Computed properties of VHfTaTe6 (P3m1)

VHfTaTe6 was derived from VHfTaSe6 (P3m1; itself made from HfSe2 by substitution) by replacing Se by Te.

How was it computed?
Structure relaxed by PBE+D3(BJ) in the program VASP.

Computing times, on virtual CPUs of a shared server
Method | k-points | One run
PBE+D3(BJ) (VASP) | 10×10×2 | 3.4 min on 8 CPUs
One run is the wall time to compute the 9-atom cell from scratch, at fixed geometry with those k-points, plus any analysis of its bands, orbitals and charges, which differs between methods.

A machine-learned potential finds that this structure, once disturbed, distorts and gains at least 6 meV per atom. The density of states is a broadened average over interpolated bands, and can be 20% or more from the value at the Fermi level itself. The spins were started parallel, and another order may lie lower.

Where are the atoms?
{"space_group": "P3m1 (No. 156)", "abc_angstrom": [3.717, 3.717, 19.407], "angles": [90, 90, 120], "sites": [["V", "1a", 0, 0, 0.6652], ["Te", "1c", 0.6667, 0.3333, 0.2455], ["Te", "1b", 0.3333, 0.6667, 0.0928], ["Te", "1c", 0.6667, 0.3333, 0.5807], ["Te", "1b", 0.3333, 0.6667, 0.4309], ["Te", "1c", 0.6667, 0.3333, 0.9003], ["Te", "1b", 0.3333, 0.6667, 0.7498], ["Hf", "1a", 0, 0, 0.9966], ["Ta", "1a", 0, 0, 0.3382]]}

What does the calculation predict?
Method | Formation energy (eV/atom) | Spin moment per atom (μB) | Volume per atom (Å³) | Density of states at E_F (states/eV per atom)
PBE+D3(BJ) | −0.456 | 0.14 | 25.80 | 0.61

It has no band gap in PBE+D3(BJ), and the states at the Fermi level are mainly V d and Ta d.